FePbTeO6 (P-31m)

This crystal was built from MnPbTeO6 (P312) by replacing Mn by Fe, then rearranging the Fe and Te atoms into a pattern of space group P-31m.

Method
We optimised the atoms and lattice with plane-wave r2SCAN in VASP, keeping the symmetry. For comparison we relaxed it with the machine-learned potential PET-OMat-S.

Computing times, on virtual CPUs of a shared Intel Xeon server
Method | k-points | One run
r2SCAN (VASP) | 8×8×3 | not given
r2SCAN (GPAW) | 8×8×3 | 48 min on 8 CPUs
mBEEF (VASP) | 8×8×3 | not given
HSE06 (VASP) | 4×4×2 | not given
PET-OMat-S | n/a | under 1 s on 1 CPU
One run is the wall time to compute the 18-atom cell from scratch, at fixed geometry with those k-points, plus any analysis of its bands, orbitals and charges, which differs between methods.

r2SCAN often misses the gap of magnetic compounds like this one. Bulk FePbTeO6 (P-31m order) was computed with parallel spins. At its relaxed geometry under PBEsol, one antiparallel start ends about 20 meV per magnetic atom higher, and no other order was tried.

Structure
The crystal is trigonal (P-31m). Its primitive cell in extended XYZ format, in Å:
18
Lattice="5.1273 0 0 -2.5637 4.4404 0 0 0 11.8637" pbc="T T T"
O -0.946 1.715 3.965
O -0.93 1.688 9.993
O 1.618 2.764 3.965
O 1.633 2.791 9.993
O 1.991 0.019 3.965
O 1.96 0.019 9.993
O 3.203 0.019 1.966
O 3.233 0.019 7.803
O 1.012 1.715 1.966
O 0.997 1.688 7.803
O -1.551 2.764 1.966
O -1.567 2.791 7.803
Fe 0.033 2.979 2.966
Fe 2.597 1.499 2.966
Te 0.033 2.979 8.898
Te 2.597 1.499 8.898
Pb 0.033 0.019 0.787
Pb 0.033 0.019 5.145

Properties
Property | r2SCAN | PET-OMat-S
Formation energy (eV/atom) | −1.172 | n/a
Spin moment per atom (μB) | 0.25 | n/a
Volume per atom (Å³) | 15.01 | 16.10
Bulk modulus (GPa) | n/a | 51

It has no band gap in r2SCAN, and the states at the Fermi level are mainly Fe d and O p. In GPAW, r2SCAN converged to another spin state. PBEsol+DMFT in the program w2dynamics has no result, as it moved more charge than its fixed density allows.

Stability
At 0 K, PET-OMat-S finds no imaginary vibration in a supercell of 72 atoms. In r2SCAN another ordering, of space group P-31c, lies 160 meV/atom lower.